Tetragonal Zr4Si4Se3S from first principles

Zr4Si4Se3S was derived from ZrSiS (P4/nmm) by replacing 75% of the S by Se in an ordered pattern.

We optimised the atoms and lattice with plane-wave r2SCAN in VASP, keeping the symmetry. For comparison we relaxed it with PBEsol (VASP).

Computing times, on virtual CPUs of a shared AMD EPYC server
Method | k-points | One run
r2SCAN (VASP) | 5×5×5 | 4.7 min on 1 CPU
PBEsol (VASP) | 5×5×5 | 2 min on 1 CPU
mBJ (VASP) | 5×5×5 | 38 min on 1 CPU
SCAN+rVV10 (VASP) | 5×5×5 | 3.2 min on 2 CPUs
PBE0-1/3 (VASP) | 3×3×3 | 12 min on 6 CPUs
HSE06 (VASP) | 3×3×3 | 12 min on 6 CPUs
One run is the wall time to compute the 12-atom cell from scratch, at fixed geometry with those k-points, plus any analysis of its bands, orbitals and charges, which differs between methods.

r2SCAN: The thermal expansion follows from the elastic constants, which here change too much with the k-mesh or the size of the strain. The formation energy's elemental references include the S8 molecule. The thermal expansion is from quasi-harmonic theory to first order, for the perfect crystal. Against 85 measured crystals, PBEsol's mean coefficient was typically 8% off in insulators and 12% in metals, mostly too low, and one time in ten a quarter off or more. The phonons were computed in supercells, with k-meshes of their own. The heat capacity is that of harmonic phonons and any free electrons at the static lattice, with the work of expansion. Against 97 measured crystals, PBEsol's heat capacity was typically 1.5% off, and one time in ten 5% or more.

Method | Formation energy (eV/atom) | Volume per atom (Å³) | Mean linear thermal expansion coefficient at 300 K (10⁻⁶/K) | Heat capacity at constant pressure at 300 K (J/(K·mol of atoms))
r2SCAN | −1.236 | 18.59 | n/a | n/a
PBEsol | −1.207 | 17.73 | 8.18 | 22.7

It has no band gap in r2SCAN.

At 0 K, r2SCAN finds no imaginary vibration at the zone centre. Its r2SCAN energy of mixing from ZrSiS and ZrSiSe in the P4/nmm structure is +8 meV/atom.

The crystal is tetragonal (I4mm). Its primitive cell in extended XYZ format, in Å:
12
Lattice="-3.5634 3.5634 0 -3.5634 -3.5634 0 3.5634 0 8.7847" pbc="T T T"
Si 0 0 0.014
Si -3.563 0 0.014
Si -1.782 -1.782 0.014
Si -1.782 1.782 0.014
Se 1.782 0 5.526
Se -1.782 0 5.526
Se -3.563 -1.782 3.262
S -3.563 1.782 3.111
Zr -5.345 0 2.192
Zr -1.782 0 2.192
Zr 0 1.782 6.637
Zr 0 -1.782 6.636